Relaxed structures: InSe

The crystal structure of InSe was changed from R3m to I4/mmm, zinc blende, P-6m2 or rocksalt. The composition was held, and the atoms and the lattice relaxed within each structure's symmetry.

InSe (R3m), relaxed in r2SCAN+D3(BJ) (our DFT code):
{"group": "R3m", "cell": {"a": 4.023, "c": 25.317}, "sites": [["In", "3a", 0, 0, 0.0008], ["In", "3a", 0, 0, 0.8908], ["Se", "3a", 0, 0, 0.5075], ["Se", "3a", 0, 0, 0.7173]]}

InSe (R3m), relaxed in LDA (GPAW):
{"group": "R3m", "cell": {"a": 3.964, "c": 24.296}, "sites": [["In", "3a", 0, 0, 0.1104], ["In", "3a", 0, 0, 0.998], ["Se", "3a", 0, 0, 0.2792], ["Se", "3a", 0, 0, 0.496]]}

InSe (R3m), relaxed in r2SCAN+D4 (VASP):
{"group": "R3m", "cell": {"a": 4.029, "c": 25.454}, "sites": [["In", "3a", 0, 0, 0.109], ["In", "3a", 0, 0, 0.9994], ["Se", "3a", 0, 0, 0.2831], ["Se", "3a", 0, 0, 0.492]]}

InSe (I4/mmm), relaxed in r2SCAN+D3(BJ) (our DFT code):
{"group": "I4/mmm", "cell": {"a": 4.143, "c": 11.45}, "sites": [["In", "4e", 0, 0, 0.1226], ["Se", "4e", 0, 0, 0.3534]]}

InSe (I4/mmm), relaxed in rVV10 (VASP):
{"group": "I4/mmm", "cell": {"a": 4.254, "c": 11.681}, "sites": [["In", "4e", 0, 0, 0.1244], ["Se", "4e", 0, 0, 0.3578]]}

InSe (I4/mmm), relaxed in r2SCAN+D4 (VASP):
{"group": "I4/mmm", "cell": {"a": 4.155, "c": 11.464}, "sites": [["In", "4e", 0, 0, 0.1227], ["Se", "4e", 0, 0, 0.3533]]}

InSe (F-43m), unstable to distortion according to a learned potential, relaxed in r2SCAN+D3(BJ) (our DFT code):
{"group": "F-43m", "cell": {"a": 6.476}, "sites": [["In", "4a", 0, 0, 0], ["Se", "4d", 0.25, 0.25, 0.75]]}

InSe (F-43m), unstable to distortion according to a learned potential, relaxed in rVV10 (VASP):
{"group": "F-43m", "cell": {"a": 6.596}, "sites": [["In", "4a", 0, 0, 0], ["Se", "4d", 0.25, 0.25, 0.75]]}

InSe (F-43m), unstable to distortion according to a learned potential, relaxed in r2SCAN+D4 (VASP):
{"group": "F-43m", "cell": {"a": 6.488}, "sites": [["In", "4a", 0, 0, 0], ["Se", "4d", 0.25, 0.25, 0.75]]}

InSe (P-6m2), relaxed in rVV10 (VASP):
{"group": "P-6m2", "cell": {"a": 4.126, "c": 16.715}, "sites": [["In", "2g", 0, 0, 0.0849], ["In", "2h", "1/3", "2/3", 0.4151], ["Se", "2g", 0, 0, 0.3383], ["Se", "2i", "2/3", "1/3", 0.1618]]}

InSe (Fm-3m), relaxed in r2SCAN+D3(BJ) (our DFT code):
{"group": "Fm-3m", "cell": {"a": 5.825}, "sites": [["In", "4a", 0, 0, 0], ["Se", "4b", 0, 0, 0.5]]}

InSe (Fm-3m), relaxed in rVV10 (VASP):
{"group": "Fm-3m", "cell": {"a": 5.983}, "sites": [["In", "4a", 0, 0, 0], ["Se", "4b", 0, 0, 0.5]]}

InSe (Fm-3m), relaxed in LDA (GPAW):
{"group": "Fm-3m", "cell": {"a": 5.737}, "sites": [["In", "4a", 0, 0, 0], ["Se", "4b", 0, 0, 0.5]]}

InSe (Fm-3m), relaxed in r2SCAN+D4 (VASP):
{"group": "Fm-3m", "cell": {"a": 5.838}, "sites": [["In", "4a", 0, 0, 0], ["Se", "4b", 0, 0, 0.5]]}
